Relaxed structures: VPt2

Biaxial strain was applied to VPt2 in the (010) plane. Positive strain is tensile. The atoms and the rest of the lattice relaxed, so that the only stress is the imposed one.

VPt2 (Immm), relaxed in SG4 (VASP):
{"group": "Immm", "cell": {"a": 2.705, "b": 3.786, "c": 8.289}, "sites": [["Pt", "4i", 0, 0, 0.3389], ["V", "2a", 0, 0, 0]]}

VPt2 (Immm), relaxed in r2SCAN+SOC (our DFT code):
{"group": "Immm", "cell": {"a": 2.719, "b": 3.794, "c": 8.359}, "sites": [["Pt", "4i", 0, 0, 0.3394], ["V", "2a", 0, 0, 0]]}

VPt2 (Immm), relaxed in HSEsol (our DFT code):
{"group": "Immm", "cell": {"a": 2.674, "b": 3.772, "c": 8.279}, "sites": [["Pt", "4i", 0, 0, 0.3393], ["V", "2a", 0, 0, 0]]}

VPt2 (Immm), -0.75% biaxial strain in the (010) plane, relaxed in r2SCAN (our DFT code):
{"group": "Immm", "cell": {"a": 2.7, "b": 3.828, "c": 8.307}, "sites": [["Pt", "4i", 0, 0, 0.3388], ["V", "2a", 0, 0, 0]]}

VPt2 (Immm), -0.75% biaxial strain in the (010) plane, relaxed in PBEsol (our DFT code):
{"group": "Immm", "cell": {"a": 2.687, "b": 3.815, "c": 8.241}, "sites": [["Pt", "4i", 0, 0, 0.3385], ["V", "2a", 0, 0, 0]]}

VPt2 (Immm), -0.75% biaxial strain in the (010) plane, relaxed in SG4 (VASP):
{"group": "Immm", "cell": {"a": 2.685, "b": 3.818, "c": 8.227}, "sites": [["Pt", "4i", 0, 0, 0.3382], ["V", "2a", 0, 0, 0]]}

VPt2 (Immm), -0.75% biaxial strain in the (010) plane, relaxed in r2SCAN+SOC (our DFT code):
{"group": "Immm", "cell": {"a": 2.699, "b": 3.827, "c": 8.296}, "sites": [["Pt", "4i", 0, 0, 0.3387], ["V", "2a", 0, 0, 0]]}

VPt2 (Immm), -0.75% biaxial strain in the (010) plane, relaxed in HSE06 (our DFT code):
{"group": "Immm", "cell": {"a": 2.673, "b": 3.828, "c": 8.29}, "sites": [["Pt", "4i", 0, 0, 0.3388], ["V", "2a", 0, 0, 0]]}

VPt2 (Immm), -0.75% biaxial strain in the (010) plane, relaxed in HSEsol (our DFT code):
{"group": "Immm", "cell": {"a": 2.654, "b": 3.804, "c": 8.217}, "sites": [["Pt", "4i", 0, 0, 0.3385], ["V", "2a", 0, 0, 0]]}

VPt2 (Immm), -0.75% biaxial strain in the (010) plane, relaxed in rev-vdW-DF2 (CP2K):
{"group": "Immm", "cell": {"a": 2.708, "b": 3.845, "c": 8.306}, "sites": [["Pt", "4i", 0, 0, 0.3386], ["V", "2a", 0, 0, 0]]}

VPt2 (Immm), -1.5% biaxial strain in the (010) plane, relaxed in r2SCAN (our DFT code):
{"group": "Immm", "cell": {"a": 2.679, "b": 3.862, "c": 8.245}, "sites": [["Pt", "4i", 0, 0, 0.338], ["V", "2a", 0, 0, 0]]}

VPt2 (Immm), -1.5% biaxial strain in the (010) plane, relaxed in PBEsol (our DFT code):
{"group": "Immm", "cell": {"a": 2.666, "b": 3.848, "c": 8.179}, "sites": [["Pt", "4i", 0, 0, 0.3378], ["V", "2a", 0, 0, 0]]}

VPt2 (Immm), -1.5% biaxial strain in the (010) plane, relaxed in SG4 (VASP):
{"group": "Immm", "cell": {"a": 2.664, "b": 3.85, "c": 8.165}, "sites": [["Pt", "4i", 0, 0, 0.3375], ["V", "2a", 0, 0, 0]]}

VPt2 (Immm), -1.5% biaxial strain in the (010) plane, relaxed in r2SCAN+SOC (our DFT code):
{"group": "Immm", "cell": {"a": 2.678, "b": 3.861, "c": 8.233}, "sites": [["Pt", "4i", 0, 0, 0.3379], ["V", "2a", 0, 0, 0]]}

VPt2 (Immm), -1.5% biaxial strain in the (010) plane, relaxed in HSE06 (our DFT code):
{"group": "Immm", "cell": {"a": 2.653, "b": 3.859, "c": 8.228}, "sites": [["Pt", "4i", 0, 0, 0.338], ["V", "2a", 0, 0, 0]]}

VPt2 (Immm), -1.5% biaxial strain in the (010) plane, relaxed in HSEsol (our DFT code):
{"group": "Immm", "cell": {"a": 2.634, "b": 3.835, "c": 8.155}, "sites": [["Pt", "4i", 0, 0, 0.3378], ["V", "2a", 0, 0, 0]]}

VPt2 (Immm), -1.5% biaxial strain in the (010) plane, relaxed in rev-vdW-DF2 (CP2K):
{"group": "Immm", "cell": {"a": 2.688, "b": 3.878, "c": 8.244}, "sites": [["Pt", "4i", 0, 0, 0.3378], ["V", "2a", 0, 0, 0]]}

VPt2 (Immm), -2.25% biaxial strain in the (010) plane, relaxed in r2SCAN (our DFT code):
{"group": "Immm", "cell": {"a": 2.659, "b": 3.896, "c": 8.182}, "sites": [["Pt", "4i", 0, 0, 0.3372], ["V", "2a", 0, 0, 0]]}

VPt2 (Immm), -2.25% biaxial strain in the (010) plane, relaxed in PBEsol (our DFT code):
{"group": "Immm", "cell": {"a": 2.646, "b": 3.88, "c": 8.117}, "sites": [["Pt", "4i", 0, 0, 0.337], ["V", "2a", 0, 0, 0]]}

VPt2 (Immm), -2.25% biaxial strain in the (010) plane, relaxed in SG4 (VASP):
{"group": "Immm", "cell": {"a": 2.644, "b": 3.883, "c": 8.102}, "sites": [["Pt", "4i", 0, 0, 0.3368], ["V", "2a", 0, 0, 0]]}

VPt2 (Immm), -2.25% biaxial strain in the (010) plane, relaxed in r2SCAN+SOC (our DFT code):
{"group": "Immm", "cell": {"a": 2.658, "b": 3.895, "c": 8.171}, "sites": [["Pt", "4i", 0, 0, 0.3371], ["V", "2a", 0, 0, 0]]}

VPt2 (Immm), -2.25% biaxial strain in the (010) plane, relaxed in HSE06 (our DFT code):
{"group": "Immm", "cell": {"a": 2.633, "b": 3.89, "c": 8.165}, "sites": [["Pt", "4i", 0, 0, 0.3372], ["V", "2a", 0, 0, 0]]}

VPt2 (Immm), -2.25% biaxial strain in the (010) plane, relaxed in HSEsol (our DFT code):
{"group": "Immm", "cell": {"a": 2.614, "b": 3.865, "c": 8.093}, "sites": [["Pt", "4i", 0, 0, 0.337], ["V", "2a", 0, 0, 0]]}

VPt2 (Immm), -2.25% biaxial strain in the (010) plane, relaxed in rev-vdW-DF2 (CP2K):
{"group": "Immm", "cell": {"a": 2.667, "b": 3.91, "c": 8.181}, "sites": [["Pt", "4i", 0, 0, 0.3371], ["V", "2a", 0, 0, 0]]}

VPt2 (Immm), -2.25% biaxial strain in the (010) plane, other dimensions held, relaxed in r2SCAN (our DFT code):
{"group": "Immm", "cell": {"a": 2.659, "b": 3.795, "c": 8.182}, "sites": [["Pt", "4i", 0, 0, 0.3383], ["V", "2a", 0, 0, 0]]}

VPt2 (Immm), -2.25% biaxial strain in the (010) plane, other dimensions held, relaxed in PBEsol (our DFT code):
{"group": "Immm", "cell": {"a": 2.646, "b": 3.783, "c": 8.117}, "sites": [["Pt", "4i", 0, 0, 0.3381], ["V", "2a", 0, 0, 0]]}

VPt2 (Immm), -2.25% biaxial strain in the (010) plane, other dimensions held, relaxed in SG4 (VASP):
{"group": "Immm", "cell": {"a": 2.644, "b": 3.786, "c": 8.102}, "sites": [["Pt", "4i", 0, 0, 0.3378], ["V", "2a", 0, 0, 0]]}

VPt2 (Immm), -2.25% biaxial strain in the (010) plane, other dimensions held, relaxed in r2SCAN+SOC (our DFT code):
{"group": "Immm", "cell": {"a": 2.658, "b": 3.794, "c": 8.171}, "sites": [["Pt", "4i", 0, 0, 0.3382], ["V", "2a", 0, 0, 0]]}

VPt2 (Immm), -2.25% biaxial strain in the (010) plane, other dimensions held, relaxed in HSE06 (our DFT code):
{"group": "Immm", "cell": {"a": 2.633, "b": 3.795, "c": 8.165}, "sites": [["Pt", "4i", 0, 0, 0.3383], ["V", "2a", 0, 0, 0]]}

VPt2 (Immm), -2.25% biaxial strain in the (010) plane, other dimensions held, relaxed in HSEsol (our DFT code):
{"group": "Immm", "cell": {"a": 2.614, "b": 3.772, "c": 8.093}, "sites": [["Pt", "4i", 0, 0, 0.3381], ["V", "2a", 0, 0, 0]]}

VPt2 (Immm), -2.25% biaxial strain in the (010) plane, other dimensions held, relaxed in rev-vdW-DF2 (CP2K):
{"group": "Immm", "cell": {"a": 2.667, "b": 3.813, "c": 8.181}, "sites": [["Pt", "4i", 0, 0, 0.3381], ["V", "2a", 0, 0, 0]]}
